Crystal record: Zr8GaCo3 (P422)

This crystal was built from Zr2Co (I4/mcm) by replacing 25% of the Co by Ga in an ordered pattern.

We optimised the atoms and lattice with plane-wave r2SCAN in our DFT code, keeping the symmetry. For comparison we relaxed it with PBEsol (our DFT code), the machine-learned potential MACE-MPA-0 and TM (VASP).

Computing times, on virtual CPUs of a shared Intel Xeon server
Method | k-points | One run
r2SCAN (our DFT code) | 6×5×5 | 3.1 min on 2 CPUs
PBEsol (our DFT code) | 6×5×5 | 3.1 min on 1 CPU
r2SCAN+rVV10 (our DFT code) | 6×5×5 | 4.1 min on 1 CPU
TM (VASP) | 6×5×5 | not given
MACE-MPA-0 | n/a | under 1 s on 1 CPU
One run is the wall time to compute the 12-atom cell from scratch, at fixed geometry with those k-points, plus any analysis of its bands, orbitals and charges, which differs between methods.

The properties listed below are for a state with no moment on Co. TM is Tao and Mo's meta-GGA, which comes from an expansion of the density matrix. The density of states is a broadened average over interpolated bands, and can be 20% or more from the value at the Fermi level itself.

The crystal is tetragonal, P422 (No. 89), with a = 6.464 Å, c = 5.392 Å. Its sites are Ga 1b (0, 0, 1/2); Co 1c (1/2, 1/2, 0), 1a (0, 0, 0), 1d (1/2, 1/2, 1/2); Zr 8p (0.341, 0.174, 0.247).

Property | Method and value
Formation energy (eV/atom) | r2SCAN gives −0.229, PBEsol gives −0.313, MACE-MPA-0 gives −0.291, TM gives −0.283
Volume per atom (Å³) | r2SCAN gives 18.78, PBEsol gives 18.11, MACE-MPA-0 gives 18.99, TM gives 18.49
Bulk modulus (GPa) | r2SCAN gives 119, PBEsol gives 125, MACE-MPA-0 gives 113
Density of states within 0.4 eV of E_F (states/eV per atom) | r2SCAN gives 1.20, PBEsol gives 1.24, TM gives 1.28
Shear modulus (GPa) | r2SCAN gives 20, PBEsol gives 23, MACE-MPA-0 gives 25
Debye temperature from elasticity (K) | r2SCAN gives 211, PBEsol gives 224, MACE-MPA-0 gives 238

It has no band gap in r2SCAN.

At 0 K, PBEsol finds no imaginary vibration at the zone centre. Its r2SCAN energy of mixing from Zr2Co and Zr2Ga in the I4/mcm structure is +42 meV/atom.